Computed properties of HfSiC2 (P63mc)

The starting structure is that of SiC (P6_3mc), with half of the Si replaced by Hf in one ordered arrangement.

How was it computed?
The geometry is from PBEsol (420 eV cutoff) under symmetry constraints. Single-point runs followed with the hybrid HSEsol. Values from the machine-learned potential PET-OMAD-S follow a separate relaxation.

Computing times, on virtual CPUs of a shared Intel Xeon (Granite Rapids) server
Method | k-points | One run
PBEsol | 13×13×4 | 70 s on 1 CPU
r2SCAN | 13×13×4 | 46 s on 1 CPU
HSEsol | 7×7×2 | 3.7 min on 1 CPU
PET-OMAD-S | n/a | under 1 s on 1 CPU
One run is the wall time to compute the 8-atom cell from scratch, at fixed geometry with those k-points, plus any analysis of its bands, orbitals and charges, which differs between methods.

The formation energy's elemental references include diamond-cubic C.

What does the calculation predict?
Property | PBEsol | HSEsol | PET-OMAD-S
Band gap (eV) | 0.96 | 1.63 | n/a
Formation energy (eV/atom) | −0.049 | n/a | −0.030
Volume per atom (Å³) | 12.97 | n/a | 13.05
Bulk modulus (GPa) | 172 | n/a | 168

In PBEsol the gap is nearly direct; the valence edge is mainly C p and Hf d; the conduction edge is mainly Hf d. r2SCAN in a DFT program disagrees on the formation energy, giving −0.190 eV/atom.

What is known of its stability?
At 0 K, PBEsol finds no imaginary vibration at the zone centre.

Where are the atoms?
The crystal is hexagonal (P63mc). Its primitive cell in extended XYZ format, in Å:
8
Lattice="3.3419 0 0 -1.671 2.8942 0 0 0 10.7288" pbc="T T T"
C 1.671 0.965 8.189
C 0 1.929 2.825
C 0 0 5.199
C 0 0 10.564
Si 1.671 0.965 10.042
Si 0 1.929 4.678
Hf 0 0 7.426
Hf 0 0 2.061

Hf has 4 C at 2.08 to 2.23 Å; Si has 4 C at 1.85 to 2.00 Å.